Relaxed structures: AgBiGe2P4

Biaxial strain was applied to AgBiGe2P4 in the (001) plane. Positive strain is tensile. The atoms and the rest of the lattice relaxed, so that the only stress is the imposed one.

AgBiGe2P4 (I-4), unstable to distortion according to a learned potential, relaxed in PBE (VASP):
{"group": "I-4", "cell": {"a": 5.994, "c": 10.698}, "sites": [["Ag", "2b", 0, 0, 0.5], ["Bi", "2d", 0, 0.5, 0.75], ["Ge", "2a", 0, 0, 0], ["Ge", "2c", 0, 0.5, 0.25], ["P", "8g", 0.2069, 0.271, 0.1128]]}

AgBiGe2P4 (I-4), -1% biaxial strain in the (001) plane, relaxed in PBE (VASP):
{"group": "I-4", "cell": {"a": 5.934, "c": 10.872}, "sites": [["Ag", "2b", 0, 0, 0.5], ["Bi", "2d", 0, 0.5, 0.75], ["Ge", "2a", 0, 0, 0], ["Ge", "2c", 0, 0.5, 0.25], ["P", "8g", 0.2072, 0.2715, 0.113]]}

AgBiGe2P4 (I-4), +1% biaxial strain in the (001) plane, relaxed in PBE (VASP):
{"group": "I-4", "cell": {"a": 6.054, "c": 10.517}, "sites": [["Ag", "2b", 0, 0, 0.5], ["Bi", "2d", 0, 0.5, 0.75], ["Ge", "2a", 0, 0, 0], ["Ge", "2c", 0, 0.5, 0.25], ["P", "8g", 0.2067, 0.2705, 0.1125]]}

AgBiGe2P4 (I-4), +2% biaxial strain in the (001) plane, relaxed in PBE (VASP):
{"group": "I-4", "cell": {"a": 6.114, "c": 10.325}, "sites": [["Ag", "2b", 0, 0, 0.5], ["Bi", "2d", 0, 0.5, 0.75], ["Ge", "2a", 0, 0, 0], ["Ge", "2c", 0, 0.5, 0.25], ["P", "8g", 0.2064, 0.27, 0.1122]]}

AgBiGe2P4 (I-4), +2% biaxial strain in the (001) plane, other dimensions held, relaxed in PBE (VASP):
{"group": "I-4", "cell": {"a": 6.114, "c": 10.699}, "sites": [["Ag", "2b", 0, 0, 0.5], ["Bi", "2d", 0, 0.5, 0.75], ["Ge", "2a", 0, 0, 0], ["Ge", "2c", 0, 0.5, 0.25], ["P", "8g", 0.2064, 0.2697, 0.113]]}
